Relaxed structures: MgSiN2

In MgSiN2, every Si atom was replaced by Ge or Sn. Each began in the structure of MgSiN2, and the atoms and the lattice relaxed within its symmetry.

MgSiN2 (Pna21), relaxed in PBEsol (VASP):
{"group": "Pna2_1", "cell": {"a": 5.277, "b": 6.47, "c": 4.994}, "sites": [["Mg", "4a", 0.0841, 0.6227, 0.9883], ["N", "4a", 0.0485, 0.0957, 0.3476], ["N", "4a", 0.1087, 0.6553, 0.4102], ["Si", "4a", 0.0703, 0.1255, 0]]}

MgGeN2 (Pna21), relaxed in PBEsol (VASP):
{"group": "Pna2_1", "cell": {"a": 5.499, "b": 6.62, "c": 5.175}, "sites": [["Ge", "4a", 0.0736, 0.1259, 0.9988], ["Mg", "4a", 0.0845, 0.6233, 0.9913], ["N", "4a", 0.0597, 0.1067, 0.3588], ["N", "4a", 0.1001, 0.6438, 0.3971]]}

MgSnN2 (Pna21), relaxed in PBEsol (VASP):
{"group": "Pna2_1", "cell": {"a": 5.911, "b": 6.882, "c": 5.476}, "sites": [["Mg", "4a", 0.0832, 0.6245, 0.9942], ["N", "4a", 0.0788, 0.1223, 0.3766], ["N", "4a", 0.0849, 0.6273, 0.3783], ["Sn", "4a", 0.0833, 0.1257, 0.997]]}

MgSnN2 (Pna21), relaxed in LDA (CP2K):
{"group": "Pna2_1", "cell": {"a": 5.842, "b": 6.827, "c": 5.439}, "sites": [["Mg", "4a", 0.0823, 0.6239, 0.994], ["N", "4a", 0.0768, 0.12, 0.3735], ["N", "4a", 0.0874, 0.6302, 0.3807], ["Sn", "4a", 0.0821, 0.1255, 0.9978]]}

MgGeN2 (Pna21), held on the lattice of MgSiN2, relaxed in PBEsol (VASP):
{"group": "Pna2_1", "cell": {"a": 5.277, "b": 6.47, "c": 4.994}, "sites": [["Ge", "4a", 0.0757, 0.1258, 0.9985], ["Mg", "4a", 0.0807, 0.6233, 0.9904], ["N", "4a", 0.0599, 0.1087, 0.3628], ["N", "4a", 0.0936, 0.6419, 0.3943]]}

MgGeN2 (Pna21), held on the lattice of MgSiN2, relaxed in LDA (CP2K):
{"group": "Pna2_1", "cell": {"a": 5.245, "b": 6.425, "c": 4.977}, "sites": [["Ge", "4a", 0.0745, 0.1256, 0.9987], ["Mg", "4a", 0.0808, 0.6231, 0.9911], ["N", "4a", 0.0589, 0.1068, 0.3599], ["N", "4a", 0.0965, 0.644, 0.3963]]}
